Relaxed structures: MnGa

Films of MnGa with (110) faces were cut to different thicknesses. Each has the bulk's composition, and bare surfaces. Indices refer to the conventional cell of the ordered crystal (P4/mmm). On the cubic axes of the simpler crystal in which Mn and Ga aren't told apart, (110) is of the type {100}. The in-plane lattice was held at the bulk's, and all atoms relaxed.

MnGa (P4/mmm), spin-polarized, relaxed in PBE (GPAW):
{"group": "P4/mmm", "cell": {"a": 2.718, "c": 3.661}, "sites": [["Ga", "1a", 0, 0, 0], ["Mn", "1d", 0.5, 0.5, 0.5]]}

The (110) surface of MnGa (P4/mmm), 3.8 Å film, spin-polarized, relaxed in PBE (GPAW):
4
Lattice="3.6607 0 0 0 3.8432 0 0 0 14.9201" pbc="T T F"
Mn 1.83 0 6.447
Ga 0 1.922 6.386
Ga 0 0 8.534
Mn 1.83 1.922 8.473

The (110) surface of MnGa (P4/mmm), 5.8 Å film, spin-polarized, relaxed in PBE (GPAW):
6
Lattice="3.6607 0 0 0 3.8432 0 0 0 16.8402" pbc="T T F"
Ga 0 1.922 6.321
Mn 1.83 0 6.482
Ga 0 0 8.42
Mn 1.83 1.922 8.42
Mn 1.83 0 10.358
Ga 0 1.922 10.519

The (110) surface of MnGa (P4/mmm), 7.7 Å film, spin-polarized, relaxed in PBE (GPAW):
8
Lattice="3.6607 0 0 0 3.8432 0 0 0 18.7603" pbc="T T F"
Ga 0 1.922 6.342
Mn 1.83 0 6.554
Ga 0 0 8.389
Mn 1.83 1.922 8.448
Mn 1.83 0 10.312
Ga 0 1.922 10.371
Mn 1.83 1.922 12.207
Ga 0 0 12.419

The (110) surface of MnGa (P4/mmm), 9.6 Å film, spin-polarized, relaxed in PBE (GPAW):
10
Lattice="3.6607 0 0 0 3.8432 0 0 0 20.6805" pbc="T T F"
Ga 0 1.922 6.299
Mn 1.83 0 6.505
Ga 0 0 8.359
Mn 1.83 1.922 8.45
Mn 1.83 0 10.34
Ga 0 1.922 10.34
Mn 1.83 1.922 12.231
Ga 0 0 12.321
Mn 1.83 0 14.176
Ga 0 1.922 14.381
